Relaxed structures: GeSi2

One point defect at a time was put into GeSi2: Ge-on-Si antisite (site 3 of 5); Si-on-Ge antisite (site 3 of 3); Li interstitial. The perfect cell has 36 atoms. Its lattice was held, and the atoms relaxed.

A neutral Ge-on-Si antisite (site 3 of 5) in GeSi2 (Cm), 36-atom cell, relaxed in PBEsol:
36
Lattice="1.125 -5.8382 6.3541 1.125 5.8382 6.3541 -8.987 0 6.3517" pbc="T T T"
Ge -0.002 0 2.337
Si 0 -3.892 4.798
Si -3.369 -1.943 4.792
Ge -6.736 0 4.798
Ge -0.032 0 4.78
Si -3.369 1.943 4.792
Si 0 3.892 4.798
Si -1.142 -1.978 5.57
Si -4.461 0 5.573
Si -1.142 1.978 5.57
Si -1.122 -1.954 7.918
Si -4.492 0 7.917
Si -1.122 1.954 7.918
Ge -2.247 -3.895 8.738
Ge -5.614 -1.948 8.731
Ge 1.121 -1.947 8.749
Ge -2.243 0 8.699
Ge -5.614 1.948 8.731
Ge 1.121 1.947 8.749
Ge -2.247 3.895 8.738
Si -5.6 -1.971 11.132
Ge -2.245 0 11.141
Si -5.6 1.971 11.132
Si -6.753 -3.866 11.92
Si -3.377 -1.978 11.916
Ge -6.707 0 11.924
Si 0.029 0 11.921
Si -3.377 1.978 11.916
Si -6.753 3.866 11.92
Si -6.737 -3.882 14.269
Si -3.366 -1.952 14.263
Si -6.739 0 14.306
Si -0.001 0 14.264
Si -3.366 1.952 14.263
Si -6.737 3.882 14.269
Ge -4.484 0 15.061

A neutral Si-on-Ge antisite (site 3 of 3) in GeSi2 (Cm), 36-atom cell, relaxed in PBEsol:
36
Lattice="1.125 -5.8382 6.3541 1.125 5.8382 6.3541 -8.987 0 6.3517" pbc="T T T"
Ge 0.003 0 2.386
Si 0.002 -3.89 4.794
Si -3.364 -1.941 4.788
Ge -6.742 0 4.787
Si 0.001 0 4.792
Si -3.364 1.941 4.788
Si 0.002 3.89 4.794
Si -1.121 -1.949 5.555
Si -4.464 0 5.565
Si -1.121 1.949 5.555
Si -1.118 -1.95 7.909
Si -4.494 0 7.915
Si -1.118 1.95 7.909
Ge -2.245 -3.892 8.733
Ge -5.618 -1.944 8.74
Ge 1.125 -1.943 8.741
Ge -2.242 0 8.702
Ge -5.618 1.944 8.74
Ge 1.125 1.943 8.741
Ge -2.245 3.892 8.733
Si -5.621 -1.942 11.148
Si -5.621 1.942 11.148
Ge -2.242 0 11.151
Si -6.755 -3.865 11.925
Si -3.382 -1.978 11.92
Si -6.742 0 11.911
Si 0.036 0 11.93
Si -3.382 1.978 11.92
Si -6.755 3.865 11.925
Si -6.741 -3.888 14.276
Si -3.367 -1.956 14.267
Si -6.745 0 14.261
Si 0.009 0 14.277
Si -3.367 1.956 14.267
Si -6.741 3.888 14.276
Ge -4.492 0 15.046

A neutral Li interstitial in GeSi2 (Cm), 36-atom cell, relaxed in PBEsol:
37
Lattice="1.125 -5.8382 6.3541 1.125 5.8382 6.3541 -8.987 0 6.3517" pbc="T T T"
Ge 0 -0.01 2.331
Si -0.001 -3.897 4.779
Si -3.378 -1.932 4.785
Ge -0.044 -0.071 4.833
Ge -6.729 -0.006 4.78
Si -3.375 1.944 4.797
Si -1.17 -2.028 5.594
Si -4.462 0.005 5.574
Si -1.151 1.982 5.577
Si -4.488 -3.881 7.927
Si -1.13 -1.96 7.932
Si -4.491 -0.006 7.911
Si -1.119 1.957 7.915
Ge -5.613 -1.941 8.732
Ge 1.122 -1.931 8.73
Ge -2.242 0.005 8.693
Ge -5.6 1.945 8.728
Ge 1.12 1.944 8.732
Ge -2.246 3.892 8.735
Ge -2.25 -3.895 8.754
Li -7.871 1.933 10.307
Si -5.605 -1.933 11.133
Ge -2.254 -0.01 11.14
Si 1.092 -1.882 11.181
Si -5.545 1.944 11.18
Si -6.75 -3.859 11.857
Si -3.385 -1.981 11.925
Si -6.703 -0.007 11.933
Si 0.005 0.042 11.948
Si -3.332 1.978 11.944
Si -6.75 3.872 11.929
Si -6.733 -3.882 14.181
Si -3.364 -1.947 14.263
Si -6.731 0.009 14.271
Si -0.007 0.006 14.285
Si -6.73 3.875 14.27
Ge -4.482 0 15.044
